Trigonal InGa4Al2P7 from first principles

The starting structure is that of GaP (F-43m), with 2/7 of the Ga replaced by Al and 1/7 of the Ga replaced by In in one ordered arrangement.

The geometry is from r2SCAN (500 eV cutoff) under symmetry constraints. Single-point runs followed with the hybrid HSE06.

Computing times, on virtual CPUs of a shared AMD EPYC server
Method | k-points | One run
r2SCAN | 7×7×7 | 2.6 min on 1 CPU
HSE06 | 4×4×4 | 94 s on 2 CPUs
PBE0+SOC | 4×4×4 | 3.5 min on 12 CPUs
One run is the wall time to compute the 14-atom cell from scratch, at fixed geometry with those k-points, plus any analysis of its bands, orbitals and charges, which differs between methods.

The formation energy's elemental references include orthorhombic P. For the thermal conductivity, force constants were fitted to randomly displaced supercells, with k-meshes of their own, for the phonons' Boltzmann equation with three-phonon, four-phonon and isotope scattering. The crystal is perfect, ordered and at its 0 K volume, and conduction and scattering by electrons are left out. With r2SCAN or PBEsol, half of about 90 measured crystals came within a fifth and nine in ten within a factor of 2, not counting the softest and most anharmonic, for which no value is given. A random alloy can conduct several times less than an ordered one, and tens of times less if its masses differ widely. A learned potential lacks long-range dipole forces, and is typically 10 to 25% from DFT.

data_InGa4Al2P7
_symmetry_space_group_name_H-M 'R3m'
_symmetry_Int_Tables_number 160
_cell_length_a 3.904
_cell_length_b 3.904
_cell_length_c 67.125
_cell_angle_alpha 90
_cell_angle_beta 90
_cell_angle_gamma 120
loop_
_atom_site_label
_atom_site_fract_x
_atom_site_fract_y
_atom_site_fract_z
Al1 0 0 0.1433
Al2 0 0 0.2835
P1 0 0 0.0384
P2 0 0 0.7517
P3 0 0 0.4651
P4 0 0 0.1786
P5 0 0 0.8919
P6 0 0 0.6054
P7 0 0 0.3185
Ga1 0 0 0.7165
Ga2 0 0 0.4299
Ga3 0 0 0.8568
Ga4 0 0 0.5701
In1 0 0 0.0004

Method | Band gap (eV) | Formation energy (eV/atom) | Volume per atom (Å³) | Mean lattice thermal conductivity at 300 K (W/(m K))
r2SCAN | 1.56 | −0.549 | 21.09 | 35.7
HSE06 | 1.94 | n/a | n/a | n/a

In r2SCAN the gap is indirect; the valence edge is mainly P p. PBE0 typically makes a semiconductor's gap 0.5 eV too wide. The hybrid PBE0+SOC in a DFT program disagrees on the band gap, giving 2.58 eV.

At 0 K, r2SCAN finds no imaginary vibration at the zone centre.